Relaxed structures: B6O

Biaxial strain was applied to B6O in the (0001) plane. Positive strain is tensile. The atoms and the rest of the lattice relaxed, so that the only stress is the imposed one.

B6O (R-3m), relaxed in LAK (VASP):
{"group": "R-3m", "cell": {"a": 5.393, "c": 12.325}, "sites": [["B", "18h", 0.0162, 0.5081, 0.3071], ["B", "18h", 0.1103, 0.2206, 0.8875], ["O", "6c", 0, 0, 0.3775]]}

B6O (R-3m), -1% biaxial strain in the (0001) plane, relaxed in PBEsol (VASP):
{"group": "R-3m", "cell": {"a": 5.317, "c": 12.29}, "sites": [["B", "18h", 0.0176, 0.5088, 0.307], ["B", "18h", 0.1109, 0.2217, 0.8877], ["O", "6c", 0, 0, 0.3793]]}

B6O (R-3m), -1% biaxial strain in the (0001) plane, relaxed in LAK (VASP):
{"group": "R-3m", "cell": {"a": 5.34, "c": 12.348}, "sites": [["B", "18h", 0.0166, 0.5083, 0.3071], ["B", "18h", 0.1107, 0.2215, 0.8877], ["O", "6c", 0, 0, 0.3784]]}

B6O (R-3m), -2% biaxial strain in the (0001) plane, relaxed in PBEsol (VASP):
{"group": "R-3m", "cell": {"a": 5.263, "c": 12.322}, "sites": [["B", "18h", 0.0179, 0.509, 0.3069], ["B", "18h", 0.1105, 0.5553, 0.5546], ["O", "6c", 0, 0, 0.3805]]}

B6O (R-3m), -2% biaxial strain in the (0001) plane, relaxed in LAK (VASP):
{"group": "R-3m", "cell": {"a": 5.286, "c": 12.373}, "sites": [["B", "18h", 0.0169, 0.5085, 0.307], ["B", "18h", 0.1109, 0.5555, 0.5545], ["O", "6c", 0, 0, 0.3794]]}

B6O (R-3m), -3% biaxial strain in the (0001) plane, relaxed in PBEsol (VASP):
{"group": "R-3m", "cell": {"a": 5.209, "c": 12.355}, "sites": [["B", "18h", 0.0182, 0.5091, 0.3069], ["B", "18h", 0.1094, 0.5547, 0.5549], ["O", "6c", 0, 0, 0.3819]]}

B6O (R-3m), -3% biaxial strain in the (0001) plane, relaxed in LAK (VASP):
{"group": "R-3m", "cell": {"a": 5.232, "c": 12.399}, "sites": [["B", "18h", 0.0173, 0.5086, 0.307], ["B", "18h", 0.1099, 0.555, 0.5547], ["O", "6c", 0, 0, 0.3806]]}

B6O (R-3m), -3% biaxial strain in the (0001) plane, other dimensions held, relaxed in PBEsol (VASP):
{"group": "R-3m", "cell": {"a": 5.209, "c": 12.261}, "sites": [["B", "18h", 0.0183, 0.5091, 0.3068], ["B", "18h", 0.1098, 0.5549, 0.5547], ["O", "6c", 0, 0, 0.3822]]}

B6O (R-3m), -3% biaxial strain in the (0001) plane, other dimensions held, relaxed in LAK (VASP):
{"group": "R-3m", "cell": {"a": 5.232, "c": 12.325}, "sites": [["B", "18h", 0.0173, 0.5086, 0.3069], ["B", "18h", 0.1102, 0.5551, 0.5546], ["O", "6c", 0, 0, 0.3808]]}
